Relaxed structures: CoAl

The amount of Si in CoAl was varied, by putting it in place of one Al atom in cells of 32, 16 and 8 atoms. In each cell the atoms and the lattice relaxed.

Si substituting for Al in CoAl (P213), 6.25% Si, relaxed in PBEsol (VASP):
{"group": "R3", "cell": {"a": 12.851, "c": 7.821}, "sites": [["Al", "9b", 0.0207, 0.3855, 0.3842], ["Al", "9b", 0.0207, 0.886, 0.3853], ["Al", "9b", 0.0306, 0.8113, 0.7192], ["Al", "9b", 0.1662, 0.3335, 0.1763], ["Al", "9b", 0.1862, 0.7186, 0.7187], ["Co", "3a", 0, 0, 0.1355], ["Co", "9b", 0.0008, 0.5004, 0.1439], ["Co", "9b", 0.0461, 0.1982, 0.9497], ["Co", "9b", 0.0479, 0.7015, 0.9523], ["Co", "9b", 0.1277, 0.012, 0.6256], ["Co", "9b", 0.1541, 0.4525, 0.9517], ["Si", "3a", 0, 0, 0.8436]]}

Si substituting for Al in CoAl (P213), 12.5% Si, relaxed in PBEsol (VASP):
{"group": "R3", "cell": {"a": 6.424, "c": 15.544}, "sites": [["Al", "3a", 0, 0, 0.0793], ["Al", "9b", 0.1035, 0.7042, 0.4739], ["Al", "9b", 0.1074, 0.712, 0.9745], ["Co", "3a", 0, 0, 0.4316], ["Co", "3a", 0, 0, 0.9284], ["Co", "9b", 0.0241, 0.2553, 0.6875], ["Co", "9b", 0.0307, 0.2723, 0.1915], ["Si", "3a", 0, 0, 0.5782]]}

Si substituting for Al in CoAl (P213), 25% Si, relaxed in PBEsol (VASP):
{"group": "R3", "cell": {"a": 6.413, "c": 7.687}, "sites": [["Al", "9b", 0.1076, 0.3984, 0.0503], ["Co", "3a", 0, 0, 0.136], ["Co", "9b", 0.0287, 0.7674, 0.6236], ["Si", "3a", 0, 0, 0.8422]]}
